Relaxed structures: Ta3B2

In Ta3B2, one Ta atom in 24 (12-fold site) was replaced by Zr, Nb or Hf. All runs used one cell of 40 atoms, in which the atoms and the lattice relaxed.

Ta3B2 (P4/mbm), relaxed in HISS:
{"group": "P4/mbm", "cell": {"a": 6.158, "c": 3.286}, "sites": [["B", "4g", 0.1089, 0.6089, 0], ["Ta", "2a", 0, 0, 0], ["Ta", "4h", 0.1766, 0.3234, 0.5]]}

Zr substituting for Ta (12-fold site) in Ta3B2 (P4/mbm), 1 in 24, relaxed in r2SCAN:
{"group": "I4/m", "cell": {"a": 8.764, "c": 13.171}, "sites": [["B", "8h", 0.141, 0.7511, 0.5], ["B", "8h", 0.1447, 0.7467, 0], ["B", "16i", 0.1419, 0.7501, 0.2501], ["Ta", "2b", 0, 0, 0.5], ["Ta", "4c", 0, 0.5, 0], ["Ta", "4d", 0, 0.5, 0.25], ["Ta", "4e", 0, 0, 0.2498], ["Ta", "16i", 0.0724, 0.2493, 0.3751], ["Ta", "16i", 0.0737, 0.252, 0.1258], ["Zr", "2a", 0, 0, 0]]}

Zr substituting for Ta (12-fold site) in Ta3B2 (P4/mbm), 1 in 24, relaxed in PBEsol:
{"group": "I4/m", "cell": {"a": 8.724, "c": 13.094}, "sites": [["B", "8h", 0.1409, 0.751, 0.5], ["B", "8h", 0.1444, 0.7468, 0], ["B", "16i", 0.1418, 0.7501, 0.25], ["Ta", "2b", 0, 0, 0.5], ["Ta", "4c", 0, 0.5, 0], ["Ta", "4d", 0, 0.5, 0.25], ["Ta", "4e", 0, 0, 0.2498], ["Ta", "16i", 0.0721, 0.2494, 0.3751], ["Ta", "16i", 0.0734, 0.2519, 0.1256], ["Zr", "2a", 0, 0, 0]]}

Zr substituting for Ta (12-fold site) in Ta3B2 (P4/mbm), 1 in 24, relaxed in r2SCAN+SOC:
{"group": "I4/m", "cell": {"a": 8.76, "c": 13.169}, "sites": [["B", "8h", 0.1409, 0.7511, 0.5], ["B", "8h", 0.1447, 0.7466, 0], ["B", "16i", 0.1419, 0.7501, 0.2501], ["Ta", "2b", 0, 0, 0.5], ["Ta", "4c", 0, 0.5, 0], ["Ta", "4d", 0, 0.5, 0.25], ["Ta", "4e", 0, 0, 0.2497], ["Ta", "16i", 0.0725, 0.2493, 0.3751], ["Ta", "16i", 0.074, 0.252, 0.1258], ["Zr", "2a", 0, 0, 0]]}

Zr substituting for Ta (12-fold site) in Ta3B2 (P4/mbm), 1 in 24, relaxed in HSE06:
{"group": "I4/m", "cell": {"a": 8.751, "c": 13.179}, "sites": [["B", "8h", 0.1409, 0.751, 0.5], ["B", "8h", 0.1445, 0.7469, 0], ["B", "16i", 0.1418, 0.7501, 0.2501], ["Ta", "2b", 0, 0, 0.5], ["Ta", "4c", 0, 0.5, 0], ["Ta", "4d", 0, 0.5, 0.25], ["Ta", "4e", 0, 0, 0.2496], ["Ta", "16i", 0.0727, 0.2494, 0.3752], ["Ta", "16i", 0.074, 0.252, 0.1258], ["Zr", "2a", 0, 0, 0]]}

Nb substituting for Ta (12-fold site) in Ta3B2 (P4/mbm), 1 in 24, relaxed in r2SCAN:
{"group": "I4/m", "cell": {"a": 8.745, "c": 13.14}, "sites": [["B", "8h", 0.1414, 0.7503, 0.5], ["B", "8h", 0.1422, 0.749, 0], ["B", "16i", 0.1416, 0.7499, 0.25], ["Nb", "2a", 0, 0, 0], ["Ta", "2b", 0, 0, 0.5], ["Ta", "4c", 0, 0.5, 0], ["Ta", "4d", 0, 0.5, 0.25], ["Ta", "4e", 0, 0, 0.2503], ["Ta", "16i", 0.0726, 0.25, 0.3749], ["Ta", "16i", 0.0728, 0.2497, 0.1248]]}

Nb substituting for Ta (12-fold site) in Ta3B2 (P4/mbm), 1 in 24, relaxed in PBEsol:
{"group": "I4/m", "cell": {"a": 8.707, "c": 13.068}, "sites": [["B", "8h", 0.1414, 0.7502, 0.5], ["B", "8h", 0.142, 0.7492, 0], ["B", "16i", 0.1415, 0.7499, 0.25], ["Nb", "2a", 0, 0, 0], ["Ta", "2b", 0, 0, 0.5], ["Ta", "4c", 0, 0.5, 0], ["Ta", "4d", 0, 0.5, 0.25], ["Ta", "4e", 0, 0, 0.2503], ["Ta", "16i", 0.0724, 0.25, 0.3749], ["Ta", "16i", 0.0726, 0.2497, 0.1248]]}

Nb substituting for Ta (12-fold site) in Ta3B2 (P4/mbm), 1 in 24, relaxed in r2SCAN+SOC:
{"group": "I4/m", "cell": {"a": 8.741, "c": 13.138}, "sites": [["B", "8h", 0.1412, 0.7503, 0.5], ["B", "8h", 0.1422, 0.7489, 0], ["B", "16i", 0.1415, 0.7499, 0.25], ["Nb", "2a", 0, 0, 0], ["Ta", "2b", 0, 0, 0.5], ["Ta", "4c", 0, 0.5, 0], ["Ta", "4d", 0, 0.5, 0.25], ["Ta", "4e", 0, 0, 0.2503], ["Ta", "16i", 0.0726, 0.25, 0.3749], ["Ta", "16i", 0.0729, 0.2497, 0.1248]]}

Nb substituting for Ta (12-fold site) in Ta3B2 (P4/mbm), 1 in 24, relaxed in HSE06:
{"group": "I4/m", "cell": {"a": 8.732, "c": 13.153}, "sites": [["B", "8h", 0.1412, 0.7502, 0.5], ["B", "8h", 0.1419, 0.7492, 0], ["B", "16i", 0.1413, 0.7499, 0.25], ["Nb", "2a", 0, 0, 0], ["Ta", "2b", 0, 0, 0.5], ["Ta", "4c", 0, 0.5, 0], ["Ta", "4d", 0, 0.5, 0.25], ["Ta", "4e", 0, 0, 0.2503], ["Ta", "16i", 0.0729, 0.25, 0.375], ["Ta", "16i", 0.0731, 0.2496, 0.1248]]}

Hf substituting for Ta (12-fold site) in Ta3B2 (P4/mbm), 1 in 24, relaxed in r2SCAN:
{"group": "I4/m", "cell": {"a": 8.757, "c": 13.168}, "sites": [["B", "8h", 0.1413, 0.7506, 0.5], ["B", "8h", 0.1436, 0.7482, 0], ["B", "16i", 0.1418, 0.7501, 0.2501], ["Hf", "2a", 0, 0, 0], ["Ta", "2b", 0, 0, 0.5], ["Ta", "4c", 0, 0.5, 0], ["Ta", "4d", 0, 0.5, 0.25], ["Ta", "4e", 0, 0, 0.2494], ["Ta", "16i", 0.0726, 0.2494, 0.3752], ["Ta", "16i", 0.0736, 0.2519, 0.1258]]}

Hf substituting for Ta (12-fold site) in Ta3B2 (P4/mbm), 1 in 24, relaxed in PBEsol:
{"group": "I4/m", "cell": {"a": 8.719, "c": 13.094}, "sites": [["B", "8h", 0.1412, 0.7506, 0.5], ["B", "8h", 0.1434, 0.7481, 0], ["B", "16i", 0.1417, 0.7501, 0.25], ["Hf", "2a", 0, 0, 0], ["Ta", "2b", 0, 0, 0.5], ["Ta", "4c", 0, 0.5, 0], ["Ta", "4d", 0, 0.5, 0.25], ["Ta", "4e", 0, 0, 0.2495], ["Ta", "16i", 0.0724, 0.2495, 0.3752], ["Ta", "16i", 0.0733, 0.2518, 0.1257]]}

Hf substituting for Ta (12-fold site) in Ta3B2 (P4/mbm), 1 in 24, relaxed in r2SCAN+SOC:
{"group": "I4/m", "cell": {"a": 8.754, "c": 13.166}, "sites": [["B", "8h", 0.1412, 0.7506, 0.5], ["B", "8h", 0.1435, 0.7482, 0], ["B", "16i", 0.1417, 0.7501, 0.2501], ["Hf", "2a", 0, 0, 0], ["Ta", "2b", 0, 0, 0.5], ["Ta", "4c", 0, 0.5, 0], ["Ta", "4d", 0, 0.5, 0.25], ["Ta", "4e", 0, 0, 0.2493], ["Ta", "16i", 0.0728, 0.2494, 0.3752], ["Ta", "16i", 0.0738, 0.252, 0.1259]]}

Hf substituting for Ta (12-fold site) in Ta3B2 (P4/mbm), 1 in 24, relaxed in HSE06:
{"group": "I4/m", "cell": {"a": 8.747, "c": 13.181}, "sites": [["B", "8h", 0.1411, 0.7506, 0.5], ["B", "8h", 0.1436, 0.7481, 0], ["B", "16i", 0.1417, 0.7501, 0.2501], ["Hf", "2a", 0, 0, 0], ["Ta", "2b", 0, 0, 0.5], ["Ta", "4c", 0, 0.5, 0], ["Ta", "4d", 0, 0.5, 0.25], ["Ta", "4e", 0, 0, 0.2493], ["Ta", "16i", 0.073, 0.2494, 0.3753], ["Ta", "16i", 0.0741, 0.2521, 0.1259]]}

Hf substituting for Ta (12-fold site) in Ta3B2 (P4/mbm), 1 in 24, relaxed in HISS:
{"group": "I4/m", "cell": {"a": 8.725, "c": 13.167}, "sites": [["B", "8h", 0.1409, 0.7506, 0.5], ["B", "8h", 0.1435, 0.7481, 0], ["B", "16i", 0.1415, 0.7501, 0.2502], ["Hf", "2a", 0, 0, 0], ["Ta", "2b", 0, 0, 0.5], ["Ta", "4c", 0, 0.5, 0], ["Ta", "4d", 0, 0.5, 0.25], ["Ta", "4e", 0, 0, 0.2492], ["Ta", "16i", 0.0734, 0.2494, 0.3753], ["Ta", "16i", 0.0746, 0.2521, 0.126]]}
